Magnetic moments of SrVF7 (P21/m)

The starting structure is that of SrTaF7 (P21/m), with Ta replaced by V.

VASP relaxed the atoms and the lattice in PBE+U, with PBE PAW potentials (F, V_pv, Sr_sv), a 520 eV cutoff, Gaussian smearing of 0.05 eV, U = 3.25 eV on V d and 5×3×4 k-points along the computed cell's own vectors. r2SCAN was run once at that geometry, with no U, from the same starting spins. The spins are collinear and spin–orbit coupling is left out, so no moment has an orbital part. An atom's moment is the part within a sphere round it, so the atoms' moments needn't add up to the cell's.

Computing times, on virtual CPUs of a shared Intel Xeon server
Method | k-points | Work | Runs | Total CPU time
PBE+U (VASP) | 5×3×4 | 1 cell of 18 atoms, relaxed | 4 | 57 min
r2SCAN (VASP) | 5×3×4 | 1 cell of 18 atoms, fixed geometry | 1 | 46 min
A total includes any relaxation, mostly from another method's geometry, and further runs for band edges, spin states, other properties or references, whose cells and meshes can differ.

The PBE+U formation energy is against the pure elements, each relaxed by the same method but with no U on V. It includes the fitted corrections of Wang et al. (2021) that the Materials Project uses: −0.462 eV for each F and −1.700 eV for each V. In a test on known compounds, such values lay typically 0.05 eV per atom from measured enthalpies, and over 0.18 in one case of ten. It doesn't show whether the crystal is stable against other compounds.

The crystal is monoclinic, P21/m (No. 11), with a = 4.882 Å, b = 7.232 Å, c = 6.694 Å, β = 95.3°. These and the sites are of the conventional cell, and the computed one has 18 atoms.

Element | Site | Position | Spin moment in PBE+U (μB) | Spin moment in r2SCAN (μB)
F | 2e | 0.6552, 1/4, 0.0418 | 0.00 | 0.00
F | 4f | 0.3380, 0.5383, 0.2182 | 0.00 | 0.00
F | 2e | 0.1889, 1/4, 0.9520 | 0.00 | 0.00
F | 4f | 0.1882, 0.0788, 0.6467 | 0.00 | 0.00
F | 2e | 0.5605, 1/4, 0.5080 | 0.00 | 0.00
V | 2e | 0.4608, 1/4, 0.7806 | 0.00 | 0.00
Sr | 2e | 0.0282, 1/4, 0.3219 | 0.00 | 0.00

Property | Method and value
Net spin moment of the 18-atom cell | PBE+U gives 0.00 μB, r2SCAN gives 0.01 μB
Formation energy | PBE+U gives −3.247 eV/atom
Volume | PBE+U gives 13.07 Å³ per atom

In PBE+U the state given has no atom with a moment of 0.1 μB or more, and a gap at the computed k-points. Its spins started with sizes of 3 μB on V. The crystal was first relaxed from a start with parallel spins, and one other pattern of signs was then tried at that geometry. That ended with much the same moments as the first. An order that wasn't tried may lie lower. The relaxation kept the symmetry of the atoms and their starting spins. Any distortions of under 0.02 Å were then averaged out.